Relaxed structures: La2AgCu

The outermost plane of Ag on both faces of a (110) film of La2AgCu was replaced by Li, Mg or Au. The film has 12 atoms in its cell. They relaxed, at the in-plane lattice that an earlier step gave it.

A (110) film of La2AgCu, about 8 Å thick, relaxed in PBEsol:
12
Lattice="7.2072 0 0 0 5.2188 0 0 0 18.2386" pbc="T T F"
La 1.676 2.609 6.504
La 5.531 2.609 6.504
Ag 3.604 0 6.677
Cu 0 0 6.768
La 1.701 0 9.119
La 5.506 0 9.119
Cu 0 2.609 9.119
Ag 3.604 2.609 9.119
Cu 0 0 11.471
Ag 3.604 0 11.561
La 1.676 2.609 11.735
La 5.531 2.609 11.735

A (110) film of La2AgCu, about 8 Å thick, with Li for the outermost Ag, relaxed in PBEsol:
12
Lattice="7.2072 0 0 0 5.2188 0 0 0 18.2313" pbc="T T F"
Li 3.604 0 6.216
La 1.572 2.609 6.599
La 5.636 2.609 6.599
Cu 0 0 6.762
La 1.744 0 9.116
La 5.463 0 9.116
Cu 0 2.609 9.116
Ag 3.604 2.609 9.116
Cu 0 0 11.469
La 1.572 2.609 11.633
La 5.636 2.609 11.633
Li 3.604 0 12.015

A (110) film of La2AgCu, about 8 Å thick, with Mg for the outermost Ag, relaxed in PBEsol:
12
Lattice="7.2072 0 0 0 5.2188 0 0 0 18.2313" pbc="T T F"
Mg 3.604 0 6.228
La 1.554 2.609 6.548
La 5.653 2.609 6.548
Cu 0 0 6.763
La 1.741 0 9.116
La 5.466 0 9.116
Cu 0 2.609 9.116
Ag 3.604 2.609 9.116
Cu 0 0 11.468
La 1.554 2.609 11.683
La 5.653 2.609 11.683
Mg 3.604 0 12.003

A (110) film of La2AgCu, about 8 Å thick, with Au for the outermost Ag, relaxed in PBEsol:
12
Lattice="7.2072 0 0 0 5.2188 0 0 0 18.2313" pbc="T T F"
La 1.755 2.609 6.479
La 5.453 2.609 6.479
Cu 0 0 6.778
Au 3.604 0 6.75
La 1.709 0 9.116
La 5.499 0 9.116
Cu 0 2.609 9.116
Ag 3.604 2.609 9.116
Cu 0 0 11.453
Au 3.604 0 11.481
La 1.755 2.609 11.753
La 5.453 2.609 11.753
